Relaxed structures: Sc2Fe3Si

In Sc2Fe3Si, one Si atom in 6 was replaced by Ge or As. All runs used one cell of 36 atoms, in which the atoms and the lattice relaxed.

Sc2Fe3Si (P63/mmc), spin-polarized, relaxed in r2SCAN:
{"group": "P6_3/mmc", "cell": {"a": 5.002, "c": 8.06}, "sites": [["Fe", "6h", 0.171, 0.342, 0.75], ["Sc", "4f", "1/3", "2/3", 0.0608], ["Si", "2a", 0, 0, 0]]}

Sc2Fe3Si (P63/mmc), spin-polarized, relaxed in r2SCAN+rVV10:
{"group": "P6_3/mmc", "cell": {"a": 4.984, "c": 8.026}, "sites": [["Fe", "6h", 0.171, 0.3421, 0.25], ["Sc", "4f", "1/3", "2/3", 0.5612], ["Si", "2a", 0, 0, 0]]}

Sc2Fe3Si (P63/mmc), spin-polarized, relaxed in HSE06:
{"group": "P6_3/mmc", "cell": {"a": 5.08, "c": 8.308}, "sites": [["Fe", "6h", 0.1709, 0.3418, 0.25], ["Sc", "4f", "1/3", "2/3", 0.5558], ["Si", "2a", 0, 0, 0]]}

Ge substituting for Si in Sc2Fe3Si (P63/mmc), 1 in 6, spin-polarized, relaxed in r2SCAN:
{"group": "P-31m", "cell": {"a": 8.674, "c": 8.091}, "sites": [["Fe", "6k", 0, 0.1726, 0.2535], ["Fe", "12l", 0.1626, 0.4961, 0.25], ["Ge", "1a", 0, 0, 0], ["Sc", "6k", 0, 0.3336, 0.5608], ["Sc", "6k", 0, 0.3344, 0.9391], ["Si", "1b", 0, 0, 0.5], ["Si", "2c", "1/3", "2/3", 0], ["Si", "2d", "1/3", "2/3", 0.5]]}

Ge substituting for Si in Sc2Fe3Si (P63/mmc), 1 in 6, spin-polarized, relaxed in PBEsol:
{"group": "P-31m", "cell": {"a": 8.503, "c": 7.815}, "sites": [["Fe", "6k", 0, 0.1735, 0.2532], ["Fe", "12l", 0.1619, 0.4954, 0.25], ["Ge", "1a", 0, 0, 0], ["Sc", "6k", 0, 0.3333, 0.5637], ["Sc", "6k", 0, 0.3344, 0.9362], ["Si", "1b", 0, 0, 0.5], ["Si", "2c", "1/3", "2/3", 0], ["Si", "2d", "1/3", "2/3", 0.5]]}

Ge substituting for Si in Sc2Fe3Si (P63/mmc), 1 in 6, spin-polarized, relaxed in r2SCAN+rVV10:
{"group": "P-31m", "cell": {"a": 8.644, "c": 8.054}, "sites": [["Fe", "6k", 0, 0.1727, 0.2535], ["Fe", "12l", 0.1625, 0.496, 0.25], ["Ge", "1a", 0, 0, 0], ["Sc", "6k", 0, 0.3336, 0.5612], ["Sc", "6k", 0, 0.3343, 0.9388], ["Si", "1b", 0, 0, 0.5], ["Si", "2c", "1/3", "2/3", 0], ["Si", "2d", "1/3", "2/3", 0.5]]}

Ge substituting for Si in Sc2Fe3Si (P63/mmc), 1 in 6, spin-polarized, relaxed in HSE06:
{"group": "P-31m", "cell": {"a": 8.808, "c": 8.325}, "sites": [["Fe", "6k", 0, 0.1722, 0.2529], ["Fe", "12l", 0.1625, 0.496, 0.25], ["Ge", "1a", 0, 0, 0], ["Sc", "6k", 0, 0.3335, 0.5561], ["Sc", "6k", 0, 0.3342, 0.944], ["Si", "1b", 0, 0, 0.5], ["Si", "2c", "1/3", "2/3", 0], ["Si", "2d", "1/3", "2/3", 0.5]]}

As substituting for Si in Sc2Fe3Si (P63/mmc), 1 in 6, spin-polarized, relaxed in r2SCAN:
{"group": "P-31m", "cell": {"a": 8.672, "c": 8.084}, "sites": [["As", "1a", 0, 0, 0], ["Fe", "6k", 0, 0.1732, 0.2541], ["Fe", "12l", 0.1627, 0.4961, 0.2497], ["Sc", "6k", 0, 0.3337, 0.5607], ["Sc", "6k", 0, 0.3343, 0.9385], ["Si", "1b", 0, 0, 0.5], ["Si", "2c", "1/3", "2/3", 0], ["Si", "2d", "1/3", "2/3", 0.5]]}

As substituting for Si in Sc2Fe3Si (P63/mmc), 1 in 6, spin-polarized, relaxed in PBEsol:
{"group": "P-31m", "cell": {"a": 8.499, "c": 7.815}, "sites": [["As", "1a", 0, 0, 0], ["Fe", "6k", 0, 0.1737, 0.253], ["Fe", "12l", 0.1621, 0.4954, 0.2498], ["Sc", "6k", 0, 0.333, 0.5634], ["Sc", "6k", 0, 0.3342, 0.936], ["Si", "1b", 0, 0, 0.5], ["Si", "2c", "1/3", "2/3", 0], ["Si", "2d", "1/3", "2/3", 0.5]]}

As substituting for Si in Sc2Fe3Si (P63/mmc), 1 in 6, spin-polarized, relaxed in r2SCAN+rVV10:
{"group": "P-31m", "cell": {"a": 8.64, "c": 8.051}, "sites": [["As", "1a", 0, 0, 0], ["Fe", "6k", 0, 0.1731, 0.2541], ["Fe", "12l", 0.1626, 0.496, 0.2498], ["Sc", "6k", 0, 0.3337, 0.561], ["Sc", "6k", 0, 0.3342, 0.9382], ["Si", "1b", 0, 0, 0.5], ["Si", "2c", "1/3", "2/3", 0], ["Si", "2d", "1/3", "2/3", 0.5]]}

As substituting for Si in Sc2Fe3Si (P63/mmc), 1 in 6, spin-polarized, relaxed in HSE06:
{"group": "P-31m", "cell": {"a": 8.803, "c": 8.306}, "sites": [["As", "1a", 0, 0, 0], ["Fe", "6k", 0, 0.1727, 0.2536], ["Fe", "12l", 0.163, 0.4957, 0.2495], ["Sc", "6k", 0, 0.3334, 0.5557], ["Sc", "6k", 0, 0.3343, 0.9437], ["Si", "1b", 0, 0, 0.5], ["Si", "2c", "1/3", "2/3", 0], ["Si", "2d", "1/3", "2/3", 0.5]]}
